Relaxed structures: Cd2ZnSe3

Biaxial strain was applied to Cd2ZnSe3 in the (001) plane. Positive strain is tensile. The atoms and the rest of the lattice relaxed, so that the only stress is the imposed one.

Cd2ZnSe3 (I-4m2), -1% biaxial strain in the (001) plane, relaxed in PBE (VASP):
{"group": "I-4m2", "cell": {"a": 4.216, "c": 18.509}, "sites": [["Cd", "4e", 0, 0, 0.3381], ["Se", "2c", 0, 0.5, 0.25], ["Se", "4f", 0, 0.5, 0.5734], ["Zn", "2a", 0, 0, 0]]}

Cd2ZnSe3 (I-4m2), -2% biaxial strain in the (001) plane, relaxed in PBE (VASP):
{"group": "I-4m2", "cell": {"a": 4.174, "c": 18.735}, "sites": [["Cd", "4e", 0, 0, 0.338], ["Se", "2c", 0, 0.5, 0.25], ["Se", "4f", 0, 0.5, 0.5735], ["Zn", "2a", 0, 0, 0]]}

Cd2ZnSe3 (I-4m2), -3% biaxial strain in the (001) plane, relaxed in PBE (VASP):
{"group": "I-4m2", "cell": {"a": 4.131, "c": 18.96}, "sites": [["Cd", "4e", 0, 0, 0.338], ["Se", "2c", 0, 0.5, 0.25], ["Se", "4f", 0, 0.5, 0.5735], ["Zn", "2a", 0, 0, 0]]}

Cd2ZnSe3 (I-4m2), -3% biaxial strain in the (001) plane, other dimensions held, relaxed in PBE (VASP):
{"group": "I-4m2", "cell": {"a": 4.131, "c": 18.278}, "sites": [["Cd", "4e", 0, 0, 0.3382], ["Se", "2c", 0, 0.5, 0.25], ["Se", "4f", 0, 0.5, 0.5732], ["Zn", "2a", 0, 0, 0]]}
